Relaxed structures: SrTaIr2Al

Films of SrTaIr2Al with (100) faces were cut to different thicknesses. Each has the bulk's composition, and bare surfaces. The in-plane lattice was held at the bulk's, and all atoms relaxed.

The (100) surface of SrTaIr2Al (I-4m2), 4.2 Å film, relaxed in r2SCAN (VASP):
10
Lattice="11.238 0 0 0 4.2323 0 0 0 15.1044" pbc="T T F"
Sr 5.678 2.116 6.217
Ta 2.619 0 6.566
Al 8.688 0 6.577
Ir 9.876 2.116 6.774
Ir 1.233 2.116 6.921
Ir 6.852 0 8.184
Ir 4.257 0 8.33
Al 3.069 2.116 8.527
Ta 8.238 2.116 8.538
Sr 0.059 0 8.887

The (100) surface of SrTaIr2Al (I-4m2), 4.2 Å film, relaxed in PBEsol (VASP):
10
Lattice="11.1385 0 0 0 4.209 0 0 0 15.1044" pbc="T T F"
Sr 5.625 2.104 6.264
Ta 2.599 0 6.568
Al 8.602 0 6.553
Ir 9.8 2.104 6.769
Ir 1.221 2.104 6.91
Ir 6.79 0 8.195
Ir 4.231 0 8.336
Ta 8.168 2.104 8.536
Al 3.033 2.104 8.552
Sr 0.056 0 8.84

The (100) surface of SrTaIr2Al (I-4m2), 6.3 Å film, relaxed in r2SCAN (VASP):
15
Lattice="11.238 0 0 0 4.2323 0 0 0 17.2089" pbc="T T F"
Sr 5.634 2.116 6.496
Ir 9.888 2.116 6.534
Ta 2.66 0 6.615
Al 8.589 0 6.601
Ir 1.294 2.116 6.6
Sr 0.001 0 8.604
Ir 4.248 0 8.604
Ir 6.992 0 8.604
Al 2.743 2.116 8.604
Ta 8.552 2.116 8.604
Ta 2.66 0 10.594
Al 8.589 0 10.608
Ir 1.294 2.116 10.609
Sr 5.634 2.116 10.713
Ir 9.888 2.116 10.675

The (100) surface of SrTaIr2Al (I-4m2), 6.3 Å film, relaxed in PBEsol (VASP):
15
Lattice="11.1385 0 0 0 4.209 0 0 0 17.2089" pbc="T T F"
Sr 5.584 2.104 6.54
Ir 9.814 2.104 6.536
Ta 2.631 0 6.626
Al 8.51 0 6.593
Ir 1.271 2.104 6.606
Ir 4.224 0 8.604
Ir 6.927 0 8.604
Sr 11.135 0 8.604
Al 2.723 2.104 8.604
Ta 8.478 2.104 8.604
Ta 2.631 0 10.583
Al 8.51 0 10.616
Ir 1.271 2.104 10.603
Sr 5.584 2.104 10.669
Ir 9.814 2.104 10.673

The (100) surface of SrTaIr2Al (I-4m2), 8.4 Å film, relaxed in r2SCAN (VASP):
20
Lattice="11.238 0 0 0 4.2323 0 0 0 19.3133" pbc="T T F"
Sr 5.625 2.116 6.362
Ta 2.65 0 6.619
Al 8.641 0 6.595
Ir 9.89 2.116 6.604
Ir 1.277 2.116 6.675
Ir 4.287 0 8.494
Ir 6.955 0 8.472
Al 2.777 2.116 8.643
Ta 8.466 2.116 8.604
Sr 0.004 0 8.691
Sr 5.623 2.116 10.622
Ta 2.847 0 10.709
Al 8.396 0 10.67
Ir 1.336 2.116 10.841
Ir 9.906 2.116 10.82
Ir 6.896 0 12.639
Ir 4.271 0 12.709
Al 3.022 2.116 12.718
Ta 8.269 2.116 12.694
Sr 0.006 0 12.951

The (100) surface of SrTaIr2Al (I-4m2), 8.4 Å film, relaxed in PBEsol (VASP):
20
Lattice="11.1385 0 0 0 4.209 0 0 0 19.3133" pbc="T T F"
Sr 5.563 2.104 6.42
Ta 2.63 0 6.631
Al 8.564 0 6.594
Ir 9.824 2.104 6.612
Ir 1.266 2.104 6.68
Ir 4.253 0 8.512
Ir 6.881 0 8.477
Ta 8.387 2.104 8.602
Sr 0.006 0 8.683
Al 2.75 2.104 8.659
Sr 5.575 2.104 10.63
Ta 2.818 0 10.712
Al 8.319 0 10.654
Ir 1.312 2.104 10.836
Ir 9.822 2.104 10.801
Ir 6.835 0 12.633
Ir 4.255 0 12.701
Al 2.995 2.104 12.72
Ta 8.199 2.104 12.682
Sr 11.132 0 12.893
